Computed properties of Sn3SiSSe7 (P1)

Sn3SiSSe7 was modelled from Ge4SSe7 (C2; itself made from GeSe2 by substitution) by replacing Ge by Sn, then replacing 25% of the Sn by Si in an ordered pattern.

Structure relaxed by r2SCAN in our DFT code. Also run on that structure: the hybrid HSE06 (our DFT code). Relaxed separately: PBE (our DFT code).

Computing times, on virtual CPUs of a shared Intel Xeon (Granite Rapids) server
Method | k-points | One run
r2SCAN (our DFT code) | 5×5×3 | 3.3 min on 6 CPUs
r2SCAN (VASP) | 5×5×3 | not given
PBE (our DFT code) | 5×5×3 | 5.5 min on 2 CPUs
r2SCAN+D3(BJ) (VASP) | 5×5×3 | not given
HSE06 (our DFT code) | 3×3×2 | 3.1 min on 8 CPUs
One run is the wall time to compute the 12-atom cell from scratch, at fixed geometry with those k-points, plus any analysis of its bands, orbitals and charges, which differs between methods.

The formation energy's elemental references include the S8 molecule.

The crystal is triclinic (P1). Its primitive cell in POSCAR format:
Sn3SiSSe7
1.0
2.6285 -5.2045 -3.0357
2.6318 -5.2009 3.0322
-11.7651 0.2303 -0.0061
S Si Sn Se
1 1 3 7
Direct
0.0613 0.9341 0.501
0.0094 0.3731 0.0643
0.6383 0.9961 0.9461
0.487 0.8778 0.561
0.1111 0.5084 0.4299
0.2963 0.1928 0.2332
0.664 0.568 0.3642
0.9656 0.773 0.1289
0.6038 0.4369 0.0086
0.8093 0.676 0.7489
0.1755 0.0898 0.8902
0.4284 0.3239 0.6237

Si has 4 Se at 2.28 Å.

Property | Method and value
Band gap (eV) | r2SCAN gives 1.98, HSE06 gives 2.50, PBE gives 1.53
Formation energy (eV/atom) | r2SCAN gives −0.428, PBE gives −0.346
Volume per atom (Å³) | r2SCAN gives 30.65, PBE gives 32.37
Harmonic-mean electron mass (m_e) | r2SCAN gives 0.332, PBE gives 0.329
Harmonic-mean hole mass (m_e) | r2SCAN gives 0.65

In r2SCAN the gap is direct; the valence edge is mainly Se p; the conduction edge is mainly Se p and Sn s.

At 0 K, the machine-learned potential PET-MAD-S 1.6 finds no imaginary vibration in a supercell of 48 atoms.